Relaxed structures: HfZr3O8

Biaxial strain was applied to HfZr3O8 in the (001) plane. Positive strain is tensile. The atoms and the rest of the lattice relaxed, so that the only stress is the imposed one.

HfZr3O8 (P-4m2), -3% biaxial strain in the (001) plane, relaxed in PBEsol (VASP):
{"group": "P-4m2", "cell": {"a": 3.471, "c": 10.49}, "sites": [["Hf", "1a", 0, 0, 0], ["O", "2g", 0, 0.5, 0.1458], ["O", "2g", 0, 0.5, 0.3969], ["O", "2g", 0, 0.5, 0.6478], ["O", "2g", 0, 0.5, 0.8989], ["Zr", "1d", 0, 0, 0.5], ["Zr", "2f", 0.5, 0.5, 0.2491]]}

HfZr3O8 (P-4m2), -1.5% biaxial strain in the (001) plane, relaxed in PBEsol (VASP):
{"group": "P-4m2", "cell": {"a": 3.524, "c": 10.402}, "sites": [["Hf", "1a", 0, 0, 0], ["O", "2g", 0, 0.5, 0.1464], ["O", "2g", 0, 0.5, 0.3974], ["O", "2g", 0, 0.5, 0.6483], ["O", "2g", 0, 0.5, 0.8995], ["Zr", "1d", 0, 0, 0.5], ["Zr", "2f", 0.5, 0.5, 0.2491]]}

HfZr3O8 (P-4m2), +1.5% biaxial strain in the (001) plane, relaxed in PBEsol (VASP):
{"group": "P-4m2", "cell": {"a": 3.632, "c": 10.27}, "sites": [["Hf", "1a", 0, 0, 0], ["O", "2g", 0, 0.5, 0.1487], ["O", "2g", 0, 0.5, 0.3996], ["O", "2g", 0, 0.5, 0.6504], ["O", "2g", 0, 0.5, 0.9015], ["Zr", "1d", 0, 0, 0.5], ["Zr", "2f", 0.5, 0.5, 0.2492]]}

HfZr3O8 (P-4m2), +3% biaxial strain in the (001) plane, relaxed in PBEsol (VASP):
{"group": "P-4m2", "cell": {"a": 3.685, "c": 10.221}, "sites": [["Hf", "1a", 0, 0, 0], ["O", "2g", 0, 0.5, 0.1502], ["O", "2g", 0, 0.5, 0.4011], ["O", "2g", 0, 0.5, 0.6519], ["O", "2g", 0, 0.5, 0.903], ["Zr", "1d", 0, 0, 0.5], ["Zr", "2f", 0.5, 0.5, 0.2492]]}

HfZr3O8 (P-4m2), +3% biaxial strain in the (001) plane, other dimensions held, relaxed in PBEsol (VASP):
{"group": "P-4m2", "cell": {"a": 3.685, "c": 10.33}, "sites": [["Hf", "1a", 0, 0, 0], ["O", "2g", 0, 0.5, 0.1519], ["O", "2g", 0, 0.5, 0.4028], ["O", "2g", 0, 0.5, 0.6536], ["O", "2g", 0, 0.5, 0.9047], ["Zr", "1d", 0, 0, 0.5], ["Zr", "2f", 0.5, 0.5, 0.2492]]}
